Relaxed structures: AgY

One point defect at a time was put into AgY: Ag vacancy; Y-on-Ag antisite. The perfect cell has 32 atoms. Its lattice was held, and the atoms relaxed.

A neutral Ag vacancy in AgY (Pm-3m), 32-atom cell, relaxed in r2SCAN (VASP):
{"group": "Fm-3m", "cell": {"a": 14.51}, "sites": [["Ag", "4b", 0, 0, 0.5], ["Ag", "8c", 0.25, 0.25, 0.25], ["Ag", "24d", 0, 0.25, 0.25], ["Ag", "24e", 0, 0, 0.2507], ["Y", "32f", 0.1239, 0.1239, 0.1239], ["Y", "32f", 0.1253, 0.1253, 0.3747]]}

A neutral Ag vacancy in AgY (Pm-3m), 32-atom cell, relaxed in PBEsol (GPAW):
{"group": "Fm-3m", "cell": {"a": 14.321}, "sites": [["Ag", "4b", 0, 0, 0.5], ["Ag", "8c", 0.25, 0.25, 0.25], ["Ag", "24d", 0, 0.25, 0.25], ["Ag", "24e", 0, 0, 0.2513], ["Y", "32f", 0.1236, 0.1236, 0.1236], ["Y", "32f", 0.1255, 0.1255, 0.3745]]}
